Tetragonal SrHN from first principles

The starting structure is a calculated one from the Open Quantum Materials Database.

How was it computed?
VASP relaxed the cell in HSE06, with PBE PAW potentials (H, N, Sr_sv), a 520 eV cutoff, Gaussian smearing of 0.02 eV, 25% exact exchange screened at 0.2 1/Å, and energies, forces and stresses corrected to twice the k-points along each axis by r2SCAN's change. That geometry also served for RPA@r2SCAN (VASP). A copy was also relaxed with r2SCAN (VASP).

Computing times, on virtual CPUs of a shared Intel Xeon server
Method | k-points | One run
HSE06 (VASP) | 6×6×6 | not given
r2SCAN (VASP) | 10×10×10 | not given
SCAN (VASP) | 10×10×10 | not given
TASK (GPAW) | 10×10×10 | 93 s on 2 CPUs
r2SCANh (VASP) | 4×4×4 | not given
RPA@r2SCAN (VASP) | n/a | not given
One run is the wall time to compute the 3-atom cell from scratch, at fixed geometry with those k-points, plus any analysis of its bands, orbitals and charges, which differs between methods. Semilocal runs correct the energies, forces and stresses of HSE06 (VASP) and r2SCANh (VASP) for a coarse k-mesh, and a single run's time leaves them out. The RPA's time for a cell covers about twenty starts of its program, on the primitive cell and several k-meshes, which count as one run.

The RPA's numerical error is about 5 meV per atom in a crystal with a clear gap and 15 in one without, or at times three times that, so it doesn't resolve smaller differences.

What does the calculation predict?
Property | HSE06 | r2SCAN | RPA@r2SCAN
Band gap (eV) | 3.00 | 2.27 | n/a
Formation energy (eV/atom) | −0.696 | −0.823 | −0.727
Volume per atom (Å³) | 14.34 | 14.37 | n/a
Harmonic-mean electron mass (m_e) | n/a | 0.321 | n/a

In HSE06 the gap is indirect; the valence edge is mainly N p; the conduction edge is mainly N s and Sr s.

What is known of its stability?
At 0 K, PBEsol in the program Quantum ESPRESSO finds no imaginary vibration at the zone centre, though the machine-learned potential PET-OMAD-S+D3(BJ) finds it unstable, with imaginary vibration in a supercell of 24 atoms (down to 51i cm⁻¹).

Where are the atoms?
data_SrHN
_symmetry_space_group_name_H-M 'I4mm'
_symmetry_Int_Tables_number 107
_cell_length_a 3.785
_cell_length_b 3.785
_cell_length_c 6.006
_cell_angle_alpha 90
_cell_angle_beta 90
_cell_angle_gamma 90
loop_
_atom_site_label
_atom_site_fract_x
_atom_site_fract_y
_atom_site_fract_z
H1 0 0 0.5766
N1 0 0 0.4049
Sr1 0 0 0.9993

Sr has 5 N at 2.44 to 2.74 Å.